Relaxed structures: WMo2C3

Hydrostatic pressure was applied to WMo2C3. The atoms and the lattice relaxed at each pressure.

WMo2C3 (P-6m2), relaxed in PBE (ABINIT):
{"group": "P-6m2", "cell": {"a": 2.919, "c": 8.503}, "sites": [["C", "1d", "1/3", "2/3", 0.5], ["C", "2h", "1/3", "2/3", 0.1672], ["Mo", "2g", 0, 0, 0.3339], ["W", "1a", 0, 0, 0]]}

WMo2C3 (P-6m2), at 3 GPa, relaxed in PBEsol (our DFT code):
{"group": "P-6m2", "cell": {"a": 2.885, "c": 8.424}, "sites": [["C", "1d", "1/3", "2/3", 0.5], ["C", "2h", "1/3", "2/3", 0.1672], ["Mo", "2g", 0, 0, 0.3339], ["W", "1a", 0, 0, 0]]}

WMo2C3 (P-6m2), at 3 GPa, relaxed in r2SCAN (our DFT code):
{"group": "P-6m2", "cell": {"a": 2.903, "c": 8.455}, "sites": [["C", "1d", "1/3", "2/3", 0.5], ["C", "2h", "1/3", "2/3", 0.1668], ["Mo", "2g", 0, 0, 0.3338], ["W", "1a", 0, 0, 0]]}

WMo2C3 (P-6m2), at 6 GPa, relaxed in PBEsol (our DFT code):
{"group": "P-6m2", "cell": {"a": 2.878, "c": 8.407}, "sites": [["C", "1d", "1/3", "2/3", 0.5], ["C", "2h", "1/3", "2/3", 0.1673], ["Mo", "2g", 0, 0, 0.3339], ["W", "1a", 0, 0, 0]]}

WMo2C3 (P-6m2), at 6 GPa, relaxed in r2SCAN (our DFT code):
{"group": "P-6m2", "cell": {"a": 2.895, "c": 8.437}, "sites": [["C", "1d", "1/3", "2/3", 0.5], ["C", "2h", "1/3", "2/3", 0.1669], ["Mo", "2g", 0, 0, 0.3338], ["W", "1a", 0, 0, 0]]}

WMo2C3 (P-6m2), at 9 GPa, relaxed in PBEsol (our DFT code):
{"group": "P-6m2", "cell": {"a": 2.87, "c": 8.39}, "sites": [["C", "1d", "1/3", "2/3", 0.5], ["C", "2h", "1/3", "2/3", 0.1673], ["Mo", "2g", 0, 0, 0.3339], ["W", "1a", 0, 0, 0]]}

WMo2C3 (P-6m2), at 9 GPa, relaxed in PBE (ABINIT):
{"group": "P-6m2", "cell": {"a": 2.894, "c": 8.449}, "sites": [["C", "1d", "1/3", "2/3", 0.5], ["C", "2h", "1/3", "2/3", 0.1673], ["Mo", "2g", 0, 0, 0.3339], ["W", "1a", 0, 0, 0]]}

WMo2C3 (P-6m2), at 9 GPa, relaxed in r2SCAN (our DFT code):
{"group": "P-6m2", "cell": {"a": 2.887, "c": 8.421}, "sites": [["C", "1d", "1/3", "2/3", 0.5], ["C", "2h", "1/3", "2/3", 0.1669], ["Mo", "2g", 0, 0, 0.3338], ["W", "1a", 0, 0, 0]]}
